Relaxed structures: RuCoCuAl

Superlattices of RuCoCuAl and RuCoCuGa were built with (001) interfaces. Each has n planes of Al and then n of Ga, and n was varied. Each stands free: its atoms and lattice relaxed, so the two kinds of layer share one in-plane lattice. The two pure crystals are given unstrained, in the same structure.

RuCoCuAl (P4mm), spin-polarized, unstable to distortion according to a learned potential, relaxed in HSE06 (doubtful):
{"group": "P4mm", "cell": {"a": 2.996, "c": 5.741}, "sites": [["Al", "1a", 0, 0, 0.2573], ["Co", "1b", 0.5, 0.5, 0.9885], ["Cu", "1a", 0, 0, 0.7613], ["Ru", "1b", 0.5, 0.5, 0.493]]}

Ru2Co2Cu2AlGa (P4mm), 1 + 1 superlattice, spin-polarized, unstable to distortion according to a learned potential, relaxed in r2SCAN (doubtful):
{"group": "P4mm", "cell": {"a": 2.921, "c": 11.532}, "sites": [["Al", "1a", 0, 0, 0.6178], ["Co", "1b", 0.5, 0.5, 0.4981], ["Co", "1b", 0.5, 0.5, 0.999], ["Cu", "1a", 0, 0, 0.3839], ["Cu", "1a", 0, 0, 0.8822], ["Ga", "1a", 0, 0, 0.1176], ["Ru", "1b", 0.5, 0.5, 0.251], ["Ru", "1b", 0.5, 0.5, 0.7504]]}

Ru2Co2Cu2AlGa (P4mm), 1 + 1 superlattice, spin-polarized, unstable to distortion according to a learned potential, relaxed in HSE06 (doubtful):
{"group": "P4mm", "cell": {"a": 2.971, "c": 11.727}, "sites": [["Al", "1a", 0, 0, 0.6243], ["Co", "1b", 0.5, 0.5, 0.4952], ["Co", "1b", 0.5, 0.5, 0.9959], ["Cu", "1a", 0, 0, 0.3826], ["Cu", "1a", 0, 0, 0.8802], ["Ga", "1a", 0, 0, 0.124], ["Ru", "1b", 0.5, 0.5, 0.2497], ["Ru", "1b", 0.5, 0.5, 0.748]]}

Ru2Co2Cu2AlGa (P4mm), 2 + 2 superlattice, spin-polarized, relaxed in PBEsol:
{"group": "P4mm", "cell": {"a": 2.92, "c": 22.687}, "sites": [["Al", "1a", 0, 0, 0.5593], ["Al", "1a", 0, 0, 0.8088], ["Co", "1b", 0.5, 0.5, 0.2498], ["Co", "1b", 0.5, 0.5, 0.4993], ["Co", "1b", 0.5, 0.5, 0.749], ["Co", "1b", 0.5, 0.5, 0.9996], ["Cu", "1a", 0, 0, 0.1913], ["Cu", "1a", 0, 0, 0.4418], ["Cu", "1a", 0, 0, 0.6913], ["Cu", "1a", 0, 0, 0.9408], ["Ga", "1a", 0, 0, 0.0583], ["Ga", "1a", 0, 0, 0.3088], ["Ru", "1b", 0.5, 0.5, 0.1254], ["Ru", "1b", 0.5, 0.5, 0.3758], ["Ru", "1b", 0.5, 0.5, 0.6256], ["Ru", "1b", 0.5, 0.5, 0.8752]]}

Ru2Co2Cu2AlGa (P4mm), 2 + 2 superlattice, spin-polarized, relaxed in r2SCAN (doubtful):
{"group": "P4mm", "cell": {"a": 2.921, "c": 23.066}, "sites": [["Al", "1a", 0, 0, 0.5592], ["Al", "1a", 0, 0, 0.8086], ["Co", "1b", 0.5, 0.5, 0.2498], ["Co", "1b", 0.5, 0.5, 0.4995], ["Co", "1b", 0.5, 0.5, 0.7489], ["Co", "1b", 0.5, 0.5, 0.9992], ["Cu", "1a", 0, 0, 0.1916], ["Cu", "1a", 0, 0, 0.4422], ["Cu", "1a", 0, 0, 0.6915], ["Cu", "1a", 0, 0, 0.9408], ["Ga", "1a", 0, 0, 0.0586], ["Ga", "1a", 0, 0, 0.309], ["Ru", "1b", 0.5, 0.5, 0.1251], ["Ru", "1b", 0.5, 0.5, 0.3757], ["Ru", "1b", 0.5, 0.5, 0.6254], ["Ru", "1b", 0.5, 0.5, 0.8748]]}

RuCoCuGa (P4mm), spin-polarized, unstable to distortion according to a learned potential, relaxed in r2SCAN:
{"group": "P4mm", "cell": {"a": 2.928, "c": 5.759}, "sites": [["Co", "1b", 0.5, 0.5, 0.9977], ["Cu", "1a", 0, 0, 0.7659], ["Ga", "1a", 0, 0, 0.2352], ["Ru", "1b", 0.5, 0.5, 0.5012]]}

RuCoCuGa (P4mm), spin-polarized, unstable to distortion according to a learned potential, relaxed in HSE06 (doubtful):
{"group": "P4mm", "cell": {"a": 2.95, "c": 5.988}, "sites": [["Co", "1b", 0.5, 0.5, 0.9926], ["Cu", "1a", 0, 0, 0.7635], ["Ga", "1a", 0, 0, 0.2445], ["Ru", "1b", 0.5, 0.5, 0.4994]]}
